Computed properties of Ti4VPd3 (P4/mmm)

The starting structure is a calculated one from the Alexandria database (agm005980888).

r2SCAN: meta-GGA DFT (our DFT code), gave the structure
HSE06: hybrid DFT (our DFT code), at the r2SCAN geometry
PBEsol: plane-wave DFT (our DFT code), relaxed for itself
PET-OMat-S: machine-learned potential, relaxed for itself

Computing times, on virtual CPUs of a shared AMD EPYC server
Method | k-points | One run
r2SCAN (our DFT code) | 13×13×3 | 61 s on 1 CPU
r2SCAN (VASP) | 13×13×3 | not given
PBEsol (our DFT code) | 13×13×3 | 36 s on 1 CPU
r2SCAN (our DFT code, second run) | 13×13×3 | 34 s on 1 CPU
HSE06 (our DFT code) | 12×12×3 | 68 s on 8 CPUs
HSE12 (our DFT code) | 12×12×3 | 2.6 min on 8 CPUs
PET-OMat-S | n/a | under 1 s on 1 CPU
One run is the wall time to compute the 8-atom cell from scratch, at fixed geometry with those k-points, plus any analysis of its bands, orbitals and charges, which differs between methods.

HSE06 tends to make a metal's bands too wide and its moments too large, so a GGA is often nearer to measurement. The density of states is a broadened average over interpolated bands, and can be 20% or more from the value at the Fermi level itself.

The crystal is tetragonal, P4/mmm (No. 123), with a = 2.897 Å, c = 14.620 Å. Its sites are Ti 2g (0, 0, 0.1176), 2g (0, 0, 0.3721); V 1c (1/2, 1/2, 0); Pd 1d (1/2, 1/2, 1/2), 2h (1/2, 1/2, 0.2430).

At 0 K, PBEsol finds no imaginary vibration at the zone centre, though PET-OMat-S finds almost no stiffness against one strain.

Formation energy (eV/atom): r2SCAN gives −0.404, PBEsol gives −0.420, PET-OMat-S gives −0.410
Volume per atom (Å³): r2SCAN gives 15.33, PBEsol gives 14.97, PET-OMat-S gives 15.62
Bulk modulus (GPa): PBEsol gives 167
Density of states at E_F (states/eV per atom): r2SCAN gives 1.06, HSE06 gives 0.83, PBEsol gives 1.10
Shear modulus (GPa): PBEsol gives 46
Debye temperature from elasticity (K): PBEsol gives 332
Highest phonon at Γ (cm⁻¹): PBEsol gives 333, PET-OMat-S gives 311

It has no band gap in r2SCAN. It has none in HSE06 or HSE12 either.